Relaxed structures from a DFT study of Mo on Y's site in Y2O3 (Ia-3)

They can include metastable forms and reference structures, such as a clean host or a free molecule. Learned potentials proposed many of the starting structures, and made any amorphous part.

A periodic cell (MoO48Y31, charge +3), relaxed in r2SCAN:
80
Lattice="0 0 -10.6087 0 10.6087 0 10.6087 0 0" pbc="T T T"
Y 7.936 2.295 -10.596
Y 2.677 3.016 -10.546
O 9.302 9.365 -9.852
O 3.846 1.389 -9.573
O 6.824 3.91 -9.58
O 1.483 6.752 -9.571
O 9.85 1.306 -9.37
O 6.353 6.813 -9.253
O 1.239 9.85 -9.305
O 1.037 3.846 -9.222
O 4.172 9.122 -9.239
O 6.752 1.041 -9.126
O 3.924 4.26 -9.112
O 9.235 6.434 -9.124
Y 5.33 2.668 -8.291
Y 0.014 7.938 -8.317
Y 7.62 5.324 -7.954
Y 3.015 0.065 -7.933
Y 2.319 5.331 -7.942
Y 8.312 10.592 -7.94
Y 0.064 2.679 -7.594
Y 5.283 7.951 -7.624
O 1.388 1.039 -6.764
O 9.249 4.255 -6.815
O 3.915 6.364 -6.786
O 9.567 9.123 -6.755
O 6.696 9.576 -6.829
O 4.259 1.499 -6.686
O 6.363 3.825 -6.695
O 1.03 6.825 -6.7
O 9.12 1.372 -6.437
O 1.498 3.926 -6.351
O 6.782 6.692 -6.367
O 3.795 9.25 -6.356
Y 5.304 0 -5.307
Y 10.607 -0.001 -5.307
Y 2.667 2.319 -5.28
Y 7.95 2.988 -5.327
Y 5.303 5.304 -5.307
Y 10.608 5.305 -5.306
Y 2.656 7.621 -5.288
Y 7.939 8.288 -5.334
O 6.812 1.358 -4.258
O 9.108 6.683 -4.262
O 3.824 3.916 -4.248
O 1.487 9.236 -4.177
O 1.04 1.484 -3.857
O 9.576 3.783 -3.914
O 4.243 6.783 -3.919
O 6.348 9.109 -3.928
O 3.911 1.032 -3.786
O 6.691 4.245 -3.828
O 1.357 6.354 -3.798
O 9.219 9.569 -3.849
Y 5.324 2.657 -2.99
Y 10.543 7.931 -3.017
Y 2.294 0.014 -2.675
Y 2.986 5.284 -2.66
Y 8.287 5.278 -2.671
Y 7.591 10.543 -2.681
Y 10.592 2.673 -2.299
Y 5.277 7.939 -2.323
O 1.372 4.174 -1.49
O 6.682 6.348 -1.502
O 3.855 9.568 -1.488
O 6.434 1.488 -1.375
O 4.254 3.795 -1.361
O 9.569 6.761 -1.391
O 9.366 0.752 -1.308
O 0.761 9.304 -1.243
O 9.122 3.854 -1.044
O 3.782 6.697 -1.035
O 6.761 9.219 -1.042
O 1.302 1.24 -0.755
Y 7.93 7.593 -0.068
Y 5.303 -0.001 -0.003
Mo 10.605 0.001 -0.001
Y 5.304 5.305 -0.002
Y 10.607 5.304 -0.002
Y 2.67 8.312 -0.019

A periodic cell (MoO48Y31, charge +1, atomic moments summing to 1.9 μB), relaxed in r2SCAN:
80
Lattice="0 0 -10.6087 0 10.6087 0 10.6087 0 0" pbc="T T T"
Y 7.966 2.284 -10.588
Y 2.646 2.995 -10.578
O 9.226 9.325 -9.725
O 3.829 1.384 -9.574
O 6.812 3.923 -9.568
O 1.492 6.718 -9.575
O 9.684 1.388 -9.305
O 1.308 9.722 -9.258
O 1.037 3.833 -9.227
O 6.351 6.816 -9.245
O 4.21 9.12 -9.237
O 6.713 1.038 -9.118
O 3.92 4.259 -9.115
O 9.236 6.404 -9.12
Y 0.021 7.986 -8.35
Y 5.317 2.661 -8.3
Y 2.996 0.034 -7.96
Y 2.307 5.32 -7.951
Y 7.616 5.321 -7.96
Y 8.332 10.599 -7.972
Y 0.022 2.645 -7.623
Y 5.289 7.959 -7.619
O 1.381 1.038 -6.781
O 9.239 4.258 -6.816
O 3.919 6.354 -6.794
O 6.689 9.57 -6.82
O 4.256 1.497 -6.687
O 6.355 3.818 -6.69
O 1.033 6.822 -6.7
O 9.573 9.119 -6.728
O 9.117 1.376 -6.391
O 1.491 3.92 -6.354
O 6.789 6.689 -6.356
O 3.793 9.24 -6.354
Y 5.302 0 -5.307
Y 10.606 0 -5.306
Y 2.655 2.307 -5.29
Y 7.959 2.994 -5.317
Y 5.302 5.303 -5.308
Y 10.607 5.305 -5.308
Y 2.648 7.613 -5.294
Y 7.952 8.3 -5.325
O 6.813 1.367 -4.261
O 3.816 3.919 -4.257
O 9.114 6.688 -4.259
O 1.488 9.233 -4.224
O 1.034 1.489 -3.885
O 9.575 3.787 -3.914
O 4.253 6.789 -3.924
O 6.351 9.111 -3.926
O 3.917 1.039 -3.793
O 6.687 4.255 -3.821
O 1.367 6.348 -3.798
O 9.225 9.569 -3.831
Y 5.319 2.65 -2.995
Y 10.587 7.962 -2.991
Y 2.99 5.288 -2.653
Y 8.3 5.287 -2.662
Y 7.612 10.579 -2.653
Y 2.273 0.008 -2.641
Y 10.583 2.62 -2.264
Y 5.288 7.947 -2.313
O 1.37 4.202 -1.495
O 6.686 6.349 -1.5
O 3.894 9.571 -1.495
O 9.298 0.886 -1.354
O 6.395 1.489 -1.376
O 4.255 3.791 -1.37
O 9.568 6.777 -1.387
O 0.923 9.219 -1.309
O 9.116 3.891 -1.038
O 3.794 6.685 -1.044
O 6.778 9.224 -1.041
O 1.381 1.282 -0.886
Mo 0.001 0 -0.001
Y 5.303 0 -0.003
Y -0.001 5.305 -0.004
Y 5.303 5.304 -0.004
Y 7.96 7.614 -0.035
Y 2.639 8.323 -0.028

A periodic cell (MoO48Y31, charge -1, atomic moments summing to 2.1 μB), relaxed in r2SCAN:
80
Lattice="0 0 -10.6087 0 10.6087 0 10.6087 0 0" pbc="T T T"
Mo 0.099 0.099 -10.512
Y 2.566 2.927 -10.539
O 3.894 1.387 -9.609
O 6.797 3.928 -9.572
O 1.49 6.692 -9.583
O 9.181 9.276 -9.592
O 9.524 1.477 -9.25
O 1.001 3.896 -9.224
O 6.343 6.815 -9.239
O 4.243 9.132 -9.243
O 6.691 1.028 -9.12
O 3.912 4.255 -9.101
O 9.217 6.369 -9.128
O 1.359 9.524 -9.134
Y 5.314 2.649 -8.315
Y 0 7.973 -8.327
Y 2.926 0.072 -8.044
Y 2.295 5.315 -7.961
Y 7.616 5.306 -7.966
Y 8.325 10.597 -7.986
Y 0.071 2.566 -7.684
Y 5.279 7.975 -7.621
O 9.244 4.25 -6.827
O 3.921 6.353 -6.797
O 6.678 9.563 -6.811
O 1.387 1.002 -6.715
O 4.254 1.509 -6.698
O 6.353 3.813 -6.689
O 1.039 6.8 -6.682
O 9.561 9.103 -6.683
O 9.132 1.368 -6.368
O 1.507 3.913 -6.356
O 6.79 6.684 -6.352
O 3.784 9.245 -6.361
Y 5.292 0.001 -5.324
Y 2.65 2.297 -5.296
Y 7.975 2.99 -5.331
Y 0 5.287 -5.319
Y 5.3 5.3 -5.311
Y 2.645 7.617 -5.303
Y 7.95 8.3 -5.309
Y 10.601 10.599 -5.293
O 6.813 1.372 -4.268
O 3.813 3.923 -4.257
O 9.118 6.684 -4.265
O 1.482 9.219 -4.242
O 1.029 1.492 -3.919
O 9.563 3.8 -3.931
O 4.258 6.79 -3.927
O 6.345 9.117 -3.928
O 3.928 1.04 -3.811
O 6.684 4.259 -3.821
O 1.371 6.343 -3.796
O 9.224 9.556 -3.809
Y 5.306 2.647 -2.994
Y 10.606 7.979 -2.964
Y 8.3 5.301 -2.66
Y 2.284 0.001 -2.639
Y 2.99 5.281 -2.635
Y 7.644 10.606 -2.632
Y 10.596 2.625 -2.285
Y 5.3 7.951 -2.31
O 1.367 4.243 -1.48
O 6.682 6.345 -1.494
O 3.926 9.563 -1.507
O 9.276 1.019 -1.428
O 6.367 1.484 -1.393
O 4.248 3.784 -1.366
O 9.555 6.801 -1.386
O 1.018 9.184 -1.334
O 1.477 1.361 -1.087
O 6.798 9.225 -1.055
O 9.104 3.928 -1.048
O 3.8 6.68 -1.046
Y 7.971 2.284 -0.001
Y 5.286 5.292 -0.001
Y 10.599 5.318 -0.009
Y 7.977 7.646 -0.005
Y 2.625 8.326 -0.013
Y 5.316 10.603 -0.012

A periodic cell (MoO48Y31, atomic moments summing to 2.8 μB), relaxed in r2SCAN:
80
Lattice="0 0 -10.6087 0 10.6087 0 10.6087 0 0" pbc="T T T"
Y 7.984 2.271 -10.599
Y 2.636 2.979 -10.594
O 3.828 1.382 -9.568
O 6.808 3.921 -9.569
O 1.492 6.702 -9.574
O 9.178 9.272 -9.637
O 9.634 1.429 -9.275
O 1.042 3.829 -9.229
O 6.353 6.81 -9.241
O 4.233 9.122 -9.235
O 1.335 9.635 -9.183
O 6.7 1.037 -9.118
O 3.924 4.258 -9.115
O 9.231 6.374 -9.125
Y 5.315 2.654 -8.304
Y 0.01 7.985 -8.34
Y 2.978 0.018 -7.974
Y 2.305 5.316 -7.957
Y 7.617 5.311 -7.965
Y 8.336 10.597 -7.987
Y 0.017 2.637 -7.631
Y 5.296 7.962 -7.62
O 1.381 1.043 -6.782
O 9.238 4.254 -6.812
O 3.923 6.354 -6.796
O 6.686 9.566 -6.813
O 4.257 1.497 -6.685
O 6.352 3.816 -6.687
O 1.041 6.809 -6.69
O 9.57 9.116 -6.704
O 9.121 1.376 -6.376
O 1.496 3.925 -6.353
O 6.792 6.684 -6.357
O 3.798 9.239 -6.357
Y -0.001 -0.001 -5.307
Y 5.304 0 -5.307
Y 2.653 2.306 -5.294
Y 7.961 2.991 -5.315
Y -0.001 5.304 -5.306
Y 5.303 5.304 -5.307
Y 2.645 7.617 -5.3
Y 7.953 8.302 -5.319
O 6.809 1.37 -4.256
O 3.815 3.924 -4.258
O 9.111 6.683 -4.261
O 1.486 9.232 -4.237
O 1.036 1.492 -3.91
O 9.564 3.798 -3.924
O 4.253 6.793 -3.927
O 6.349 9.112 -3.929
O 3.92 1.042 -3.802
O 6.683 4.254 -3.818
O 1.369 6.355 -3.801
O 9.225 9.566 -3.832
Y 5.31 2.646 -2.993
Y 10.588 7.971 -2.983
Y 8.301 5.293 -2.657
Y 2.27 0.012 -2.626
Y 2.989 5.296 -2.649
Y 7.628 10.59 -2.639
Y 10.597 2.624 -2.274
Y 5.292 7.954 -2.309
O 1.375 4.235 -1.488
O 6.681 6.35 -1.499
O 3.906 9.571 -1.496
O 9.271 0.974 -1.432
O 6.374 1.487 -1.379
O 4.253 3.799 -1.373
O 9.564 6.779 -1.385
O 0.973 9.179 -1.339
O 1.427 1.336 -0.976
O 9.114 3.906 -1.041
O 3.798 6.687 -1.046
O 6.778 9.226 -1.045
Y 5.303 0 -0.003
Mo 10.607 0 -0.003
Y 5.303 5.304 -0.002
Y 10.607 5.304 -0.002
Y 7.971 7.628 -0.021
Y 2.623 8.337 -0.014

A periodic cell (MoO48Y31, charge +2, atomic moments summing to 1 μB), relaxed in r2SCAN:
80
Lattice="0 0 -10.6087 0 10.6087 0 10.6087 0 0" pbc="T T T"
Y 7.956 2.283 -10.593
Y 2.659 3 -10.561
O 9.275 9.345 -9.773
O 3.838 1.384 -9.573
O 6.821 3.914 -9.574
O 1.487 6.735 -9.573
O 9.77 1.332 -9.348
O 1.261 9.771 -9.28
O 1.037 3.839 -9.226
O 6.354 6.816 -9.249
O 4.186 9.121 -9.239
O 6.734 1.038 -9.123
O 3.922 4.257 -9.114
O 9.235 6.42 -9.123
Y 5.324 2.663 -8.297
Y 0.016 7.957 -8.328
Y 2.999 0.05 -7.95
Y 7.618 5.322 -7.957
Y 8.325 10.591 -7.959
Y 2.313 5.325 -7.948
Y 0.049 2.661 -7.611
Y 5.285 7.955 -7.622
O 1.383 1.038 -6.772
O 9.246 4.254 -6.818
O 3.916 6.36 -6.789
O 6.693 9.571 -6.826
O 4.255 1.497 -6.688
O 6.359 3.822 -6.693
O 1.036 6.822 -6.697
O 9.569 9.12 -6.737
O 9.12 1.372 -6.423
O 1.496 3.923 -6.354
O 6.785 6.691 -6.362
O 3.792 9.247 -6.357
Y -0.001 -0.001 -5.307
Y 5.304 0 -5.307
Y 2.662 2.314 -5.285
Y 7.954 2.989 -5.326
Y -0.001 5.304 -5.307
Y 5.303 5.304 -5.307
Y 2.652 7.619 -5.289
Y 7.944 8.294 -5.328
O 6.815 1.362 -4.256
O 3.822 3.917 -4.252
O 9.11 6.685 -4.26
O 1.487 9.236 -4.191
O 1.037 1.488 -3.876
O 9.57 3.785 -3.917
O 4.247 6.786 -3.92
O 6.351 9.111 -3.925
O 3.914 1.037 -3.789
O 6.69 4.248 -3.825
O 1.361 6.355 -3.795
O 9.223 9.57 -3.842
Y 5.322 2.653 -2.991
Y 10.557 7.948 -3.003
Y 2.282 0.017 -2.654
Y 2.988 5.285 -2.657
Y 8.293 5.283 -2.666
Y 7.607 10.558 -2.663
Y 10.59 2.652 -2.286
Y 5.282 7.945 -2.317
O 1.371 4.188 -1.49
O 6.684 6.351 -1.499
O 3.873 9.57 -1.491
O 6.42 1.487 -1.375
O 4.253 3.793 -1.364
O 9.569 6.769 -1.387
O 9.345 0.837 -1.334
O 0.838 9.276 -1.266
O 9.119 3.873 -1.041
O 3.785 6.694 -1.04
O 6.768 9.224 -1.041
O 1.33 1.262 -0.84
Y 7.947 7.608 -0.052
Y 5.303 -0.001 -0.003
Mo 10.607 0 -0.003
Y 5.303 5.304 -0.002
Y 10.607 5.304 -0.002
Y 2.65 8.325 -0.02

A periodic cell (MoO48Y31, charge +3), relaxed in r2SCAN:
80
Lattice="0 0 -10.6087 0 10.6087 0 10.6087 0 0" pbc="T T T"
O 6.783 3.933 -9.551
O 9.205 9.242 -9.555
O 1.49 6.757 -9.534
O 3.577 1.197 -9.307
O 9.553 1.501 -9.24
O 1.026 3.857 -9.247
O 6.312 6.837 -9.241
O 6.65 1.056 -9.117
O 3.916 4.189 -9.117
O 9.219 6.369 -9.095
O 4.175 9.294 -9.107
O 1.599 9.761 -8.921
Y 5.333 2.677 -8.278
Y 10.585 7.919 -8.262
Mo 3.005 0.002 -7.959
Y 8.31 0 -7.959
Y 2.311 5.304 -7.959
Y 7.612 5.304 -7.958
Y 10.586 2.689 -7.656
Y 5.332 7.933 -7.64
O 1.599 0.854 -7.002
O 4.177 1.314 -6.812
O 9.22 4.24 -6.821
O 3.915 6.419 -6.801
O 6.65 9.553 -6.801
O 6.313 3.771 -6.676
O 1.026 6.752 -6.671
O 9.552 9.107 -6.677
O 3.569 9.41 -6.616
O 9.204 1.367 -6.362
O 1.489 3.853 -6.383
O 6.782 6.675 -6.366
Y 5.368 0.014 -5.283
Y 2.682 2.3 -5.307
Y 7.972 2.982 -5.307
Y 5.3 5.312 -5.298
Y 10.596 5.275 -5.297
Y 2.587 7.576 -5.288
Y 7.958 8.272 -5.303
Y 10.596 10.551 -5.278
O 6.796 1.358 -4.289
O 3.802 3.907 -4.28
O 9.128 6.676 -4.257
O 1.521 9.222 -4.247
O 1.07 1.489 -3.996
O 3.947 1.031 -3.858
O 9.553 3.798 -3.934
O 4.241 6.81 -3.936
O 6.34 9.123 -3.934
O 6.675 4.251 -3.825
O 1.382 6.341 -3.827
O 9.25 9.564 -3.815
Y 5.303 2.663 -2.995
Y 0.003 7.942 -2.97
Y 2.335 0.001 -2.655
Y 7.628 -0.001 -2.653
Y 2.999 5.305 -2.654
Y 8.286 5.304 -2.654
Y 0.003 2.667 -2.339
Y 5.304 7.947 -2.313
O 9.25 1.045 -1.493
O 1.382 4.268 -1.481
O 6.675 6.358 -1.484
O 3.947 9.578 -1.453
O 6.34 1.486 -1.375
O 4.241 3.799 -1.372
O 9.553 6.811 -1.375
O 1.071 9.12 -1.314
O 1.521 1.388 -1.062
O 9.129 3.932 -1.052
O 3.802 6.702 -1.028
O 6.796 9.251 -1.019
Y 10.598 0.058 -0.029
Y 7.96 2.336 -0.006
Y 2.588 3.033 -0.021
Y 5.301 5.297 -0.011
Y 10.596 5.334 -0.011
Y 7.971 7.627 -0.001
Y 2.682 8.309 -0.002
Y 5.366 10.595 -0.026

A periodic cell (MoO48Y31, charge +1, atomic moments summing to 1.9 μB), relaxed in r2SCAN:
80
Lattice="0 0 -10.6087 0 10.6087 0 10.6087 0 0" pbc="T T T"
Y 0.016 0.037 -10.603
Y 2.622 2.996 -10.604
Y 7.965 7.621 -10.606
Y 2.673 8.325 -10.59
Y 5.309 10.602 -10.596
O 6.788 3.929 -9.56
O 1.496 6.718 -9.552
O 9.17 9.242 -9.563
O 3.648 1.265 -9.402
O 9.556 1.501 -9.232
O 1.036 3.829 -9.238
O 6.327 6.82 -9.234
O 4.235 9.199 -9.181
O 6.665 1.051 -9.116
O 3.919 4.224 -9.114
O 9.231 6.37 -9.102
O 1.508 9.674 -9.003
Y 5.297 2.641 -8.28
Y 0.016 7.964 -8.285
Mo 2.997 0 -7.96
Y 8.307 0 -7.959
Y 2.309 5.305 -7.959
Y 7.612 5.304 -7.959
Y 0.016 2.645 -7.633
Y 5.297 7.968 -7.638
O 1.507 0.937 -6.915
O 9.232 4.239 -6.815
O 3.919 6.385 -6.804
O 6.665 9.558 -6.802
O 4.235 1.41 -6.737
O 6.327 3.79 -6.683
O 1.035 6.78 -6.679
O 9.556 9.107 -6.685
O 3.647 9.345 -6.517
O 9.17 1.367 -6.354
O 1.496 3.891 -6.366
O 6.789 6.679 -6.358
Y 5.31 0.008 -5.323
Y 2.673 2.284 -5.327
Y 7.964 2.987 -5.313
Y 5.302 5.313 -5.307
Y 10.604 5.289 -5.307
Y 2.622 7.613 -5.314
Y 7.953 8.289 -5.305
Y 0.017 10.571 -5.315
O 6.787 1.365 -4.286
O 3.808 3.917 -4.274
O 9.123 6.68 -4.26
O 1.506 9.223 -4.244
O 1.052 1.486 -3.972
O 9.559 3.804 -3.933
O 4.248 6.814 -3.939
O 6.338 9.117 -3.933
O 3.932 1.033 -3.835
O 6.68 4.255 -3.821
O 1.382 6.349 -3.826
O 9.242 9.57 -3.822
Y 5.3 2.652 -3.002
Y 0.001 7.955 -2.985
Y 2.317 0.001 -2.655
Y 7.61 -0.001 -2.654
Y 2.995 5.304 -2.655
Y 8.295 5.305 -2.655
Y 0.002 2.655 -2.324
Y 5.301 7.956 -2.307
O 9.242 1.04 -1.488
O 1.382 4.261 -1.482
O 6.68 6.353 -1.488
O 3.932 9.576 -1.474
O 6.338 1.492 -1.376
O 4.248 3.795 -1.37
O 9.56 6.805 -1.376
O 1.052 9.123 -1.337
O 1.505 1.387 -1.064
O 9.123 3.929 -1.05
O 3.808 6.692 -1.036
O 6.787 9.244 -1.022
Y 7.954 2.32 -0.003
Y 5.302 5.297 -0.002
Y 10.603 5.319 -0.002

A periodic cell (MoO48Y31, charge -1, atomic moments summing to 1.9 μB), relaxed in r2SCAN:
80
Lattice="0 0 -10.6087 0 10.6087 0 10.6087 0 0" pbc="T T T"
Y 5.285 0.009 -10.553
Y 5.291 5.32 -10.607
Y 10.6 5.326 -10.603
Y 7.975 7.627 -10.595
Y 2.668 8.336 -10.58
O 3.989 1.56 -9.857
O 6.773 3.924 -9.576
O 1.495 6.719 -9.563
O 9.157 9.244 -9.564
O 9.56 1.512 -9.239
O 1.022 3.83 -9.244
O 6.338 6.828 -9.236
O 6.705 1.031 -9.093
O 3.908 4.297 -9.117
O 9.227 6.352 -9.101
O 4.147 9.168 -9.09
O 1.419 9.692 -9.091
Y 5.231 2.587 -8.332
Y 0.077 8.014 -8.253
Y 8.32 -0.001 -7.951
Y 2.287 5.295 -7.963
Y 7.596 5.293 -7.964
Mo 2.746 10.249 -7.658
Y 0.008 2.641 -7.626
Y 5.309 7.972 -7.599
O 1.406 1.013 -6.893
O 9.213 4.242 -6.81
O 3.9 6.362 -6.817
O 6.713 9.562 -6.8
O 4.182 1.356 -6.739
O 6.312 3.781 -6.687
O 0.972 6.692 -6.691
O 9.531 9.086 -6.679
O 1.489 3.884 -6.352
O 9.152 1.361 -6.347
O 6.791 6.67 -6.346
O 3.926 9.214 -6.257
Y 2.574 7.671 -5.405
Y 0.091 10.522 -5.371
Y 5.344 0.026 -5.327
Y 2.676 2.271 -5.341
Y 7.95 2.984 -5.324
Y 5.276 5.308 -5.319
Y 10.599 5.271 -5.295
Y 7.96 8.291 -5.293
O 6.816 1.389 -4.257
O 3.799 3.916 -4.289
O 9.112 6.668 -4.25
O 1.513 9.218 -4.169
O 1.063 1.477 -3.969
O 9.538 3.79 -3.928
O 4.26 6.815 -3.944
O 6.363 9.126 -3.924
O 3.948 1.045 -3.81
O 6.673 4.271 -3.821
O 1.363 6.358 -3.844
O 9.254 9.551 -3.819
Y 5.307 2.661 -2.988
Y 0.006 7.957 -2.976
Y 2.996 5.345 -2.69
Y 8.289 5.301 -2.65
Y 2.327 0.012 -2.634
Y 7.627 10.605 -2.649
Y 0.002 2.651 -2.334
Y 5.303 7.968 -2.315
O 9.242 1.049 -1.493
O 1.357 4.299 -1.537
O 6.681 6.353 -1.492
O 3.936 9.566 -1.461
O 6.368 1.486 -1.388
O 4.266 3.881 -1.424
O 9.557 6.802 -1.373
O 1.044 9.126 -1.333
O 1.482 1.411 -1.074
O 9.114 3.928 -1.043
O 3.803 6.716 -1.038
O 6.815 9.227 -1.043
Y 0.013 0.043 0
Y 7.942 2.31 -0.001
Y 2.66 3.037 -0.037

A periodic cell (MoO48Y31, charge -1, atomic moments summing to 3.5 μB), relaxed in r2SCAN:
80
Lattice="0 0 -10.6087 0 10.6087 0 10.6087 0 0" pbc="T T T"
Y 0.032 0.031 -10.588
Y 5.306 0.006 -10.58
Y 5.291 5.311 -10.604
Y 7.953 7.618 -10.603
Y 2.662 8.336 -10.578
O 3.994 1.528 -9.813
O 6.787 3.927 -9.575
O 1.49 6.695 -9.57
O 9.128 9.235 -9.57
O 9.567 1.508 -9.234
O 1.021 3.836 -9.236
O 6.325 6.823 -9.233
O 4.193 9.203 -9.156
O 6.719 1.034 -9.109
O 3.911 4.288 -9.111
O 9.217 6.344 -9.113
O 1.357 9.557 -9.1
Y 5.268 2.607 -8.339
Y 0.009 7.957 -8.292
Y 8.321 0 -7.957
Y 2.294 5.305 -7.959
Y 7.586 5.304 -7.961
Mo 2.794 10.606 -7.949
Y 0.014 2.647 -7.624
Y 5.267 8.001 -7.584
O 1.358 1.039 -6.802
O 4.184 1.403 -6.768
O 9.217 4.264 -6.807
O 3.912 6.327 -6.803
O 6.714 9.57 -6.807
O 6.325 3.788 -6.686
O 1.023 6.775 -6.678
O 9.567 9.1 -6.677
O 9.129 1.373 -6.343
O 1.491 3.912 -6.347
O 6.788 6.679 -6.344
O 3.953 9.112 -6.149
Y 2.66 2.274 -5.336
Y 7.952 2.992 -5.317
Y 5.292 5.295 -5.316
Y 10.604 5.294 -5.304
Y 2.655 7.608 -5.304
Y 7.952 8.299 -5.303
Y 0.025 10.58 -5.318
Y 5.302 10.602 -5.34
O 6.808 1.387 -4.264
O 3.804 3.909 -4.28
O 9.113 6.679 -4.258
O 1.491 9.218 -4.232
O 1.048 1.486 -3.943
O 9.556 3.805 -3.931
O 4.265 6.768 -3.909
O 6.366 9.117 -3.922
O 3.933 1.046 -3.823
O 6.68 4.263 -3.816
O 1.364 6.337 -3.802
O 9.24 9.561 -3.813
Y 5.306 2.648 -2.995
Y 0.003 7.958 -2.985
Y 2.321 0 -2.651
Y 7.616 0 -2.654
Y 3.001 5.306 -2.653
Y 8.294 5.302 -2.654
Y 0.002 2.651 -2.32
Y 5.306 7.961 -2.314
O 9.244 1.044 -1.492
O 1.363 4.275 -1.51
O 6.68 6.345 -1.494
O 3.935 9.561 -1.488
O 6.375 1.493 -1.395
O 4.266 3.848 -1.405
O 9.556 6.802 -1.377
O 1.048 9.124 -1.36
O 1.491 1.393 -1.075
O 6.812 9.22 -1.054
O 9.113 3.928 -1.047
O 3.806 6.702 -1.028
Y 7.954 2.305 -0.005
Y 2.655 3.004 -0.006
Y 10.605 5.313 -0.004

A periodic cell (MoO48Y31, charge -3, atomic moments summing to 2 μB), relaxed in r2SCAN:
80
Lattice="0 0 -10.6087 0 10.6087 0 10.6087 0 0" pbc="T T T"
Y 5.284 5.344 -10.604
Y 10.571 5.314 -10.597
Y 7.973 7.62 -10.578
Y 5.275 0.028 -10.539
Y 2.646 8.355 -10.516
O 4.005 1.593 -9.828
O 6.791 3.961 -9.584
O 1.444 6.681 -9.649
O 9.13 9.244 -9.578
O 9.548 1.518 -9.265
O 1.339 9.8 -9.258
O 1.029 3.814 -9.247
O 6.322 6.838 -9.218
O 6.712 1.059 -9.094
O 3.901 4.332 -9.133
O 9.207 6.331 -9.132
O 4.216 9.205 -9.115
Y 5.261 2.646 -8.325
Y 0.185 8.084 -8.211
Y 2.272 5.335 -7.981
Y 8.312 10.596 -7.966
Y 7.617 5.327 -7.949
Mo 2.629 9.908 -7.653
Y 0.05 2.586 -7.632
Y 5.231 7.971 -7.565
O 1.451 0.987 -6.86
O 9.242 4.211 -6.827
O 3.907 6.262 -6.763
O 6.694 9.571 -6.817
O 6.394 3.86 -6.702
O 0.891 6.62 -6.708
O 9.473 9.07 -6.689
O 4.462 1.707 -6.535
O 9.155 1.344 -6.373
O 1.508 3.867 -6.367
O 6.774 6.691 -6.331
O 3.989 9.203 -6.1
Y 2.521 7.685 -5.485
Y 2.7 2.259 -5.358
Y 0.154 10.463 -5.428
Y 5.356 0.071 -5.342
Y 7.957 2.972 -5.348
Y 10.602 5.229 -5.303
Y 5.277 5.3 -5.298
Y 7.941 8.295 -5.293
O 9.098 6.643 -4.266
O 6.848 1.399 -4.227
O 3.784 3.923 -4.246
O 1.51 9.185 -4.135
O 1.066 1.455 -3.963
O 9.524 3.773 -3.936
O 1.352 6.328 -3.857
O 4.28 6.797 -3.911
O 6.37 9.138 -3.907
O 3.953 1.036 -3.776
O 6.677 4.248 -3.812
O 9.247 9.522 -3.805
Y 5.299 2.657 -2.985
Y 0.004 7.937 -2.988
Y 8.278 5.299 -2.659
Y 2.994 5.359 -2.684
Y 7.623 10.6 -2.655
Y 2.321 10.604 -2.641
Y 0.011 2.646 -2.358
Y 5.285 7.986 -2.312
O 9.213 1.089 -1.538
O 1.353 4.289 -1.542
O 6.674 6.361 -1.497
O 6.362 1.498 -1.383
O 4.269 3.887 -1.413
O 9.539 6.793 -1.384
O 1.028 9.104 -1.366
O 3.926 9.578 -1.442
O 1.476 1.412 -1.092
O 9.098 3.925 -1.07
O 3.801 6.731 -1.023
O 6.809 9.235 -1.029
Y 10.574 0.024 -0.061
Y 7.936 2.327 -0.007
Y 2.656 3.029 -0.034

A periodic cell (MoO48Y31, charge -2, atomic moments summing to 2.7 μB), relaxed in r2SCAN:
80
Lattice="0 0 -10.6087 0 10.6087 0 10.6087 0 0" pbc="T T T"
Y 5.287 5.338 -10.603
Y 10.594 5.319 -10.599
Y 7.97 7.623 -10.592
Y 2.624 8.341 -10.598
Y 5.265 0.011 -10.531
O 3.994 1.564 -9.811
O 6.795 3.958 -9.584
O 1.488 6.7 -9.585
O 9.118 9.246 -9.575
O 9.554 1.515 -9.257
O 1.322 9.708 -9.251
O 1.031 3.813 -9.247
O 6.337 6.84 -9.223
O 6.708 1.042 -9.096
O 3.908 4.317 -9.128
O 9.236 6.356 -9.118
O 4.117 9.11 -9.091
Y 5.264 2.636 -8.324
Y 0.109 8.041 -8.244
Y 2.277 5.295 -7.968
Y 7.624 5.32 -7.957
Y 8.318 10.605 -7.962
Mo 2.652 10.001 -7.679
Y 0.043 2.595 -7.63
Y 5.293 7.978 -7.561
O 1.436 0.961 -6.85
O 9.247 4.221 -6.828
O 3.899 6.334 -6.808
O 6.711 9.578 -6.808
O 6.391 3.865 -6.709
O 0.944 6.646 -6.702
O 9.507 9.079 -6.684
O 4.452 1.703 -6.535
O 9.158 1.354 -6.357
O 1.504 3.86 -6.36
O 6.784 6.69 -6.335
O 3.981 9.208 -6.14
Y 2.562 7.662 -5.423
Y 0.102 10.503 -5.38
Y 5.352 0.071 -5.337
Y 2.703 2.261 -5.349
Y 7.954 2.986 -5.34
Y 10.604 5.245 -5.307
Y 5.274 5.297 -5.319
Y 7.949 8.299 -5.291
O 3.79 3.923 -4.258
O 9.103 6.652 -4.267
O 6.846 1.404 -4.226
O 1.505 9.199 -4.175
O 1.053 1.462 -3.958
O 9.531 3.784 -3.934
O 4.267 6.803 -3.935
O 6.372 9.135 -3.911
O 3.948 1.038 -3.777
O 6.67 4.265 -3.823
O 1.359 6.337 -3.848
O 9.245 9.542 -3.81
Y 5.303 2.658 -2.984
Y 10.607 7.94 -2.999
Y 2.998 5.344 -2.685
Y 8.282 5.299 -2.658
Y 2.316 0.004 -2.649
Y 7.611 10.605 -2.646
Y 0.005 2.654 -2.344
Y 5.291 7.98 -2.322
O 9.211 1.084 -1.528
O 1.36 4.293 -1.532
O 6.675 6.36 -1.499
O 3.923 9.57 -1.452
O 6.344 1.481 -1.369
O 4.271 3.879 -1.41
O 9.552 6.795 -1.383
O 1.018 9.117 -1.389
O 1.475 1.407 -1.086
O 9.109 3.933 -1.052
O 3.8 6.719 -1.042
O 6.798 9.228 -1.029
Y 10.578 0.031 -0.051
Y 7.934 2.321 -0.006
Y 2.664 3.017 -0.03
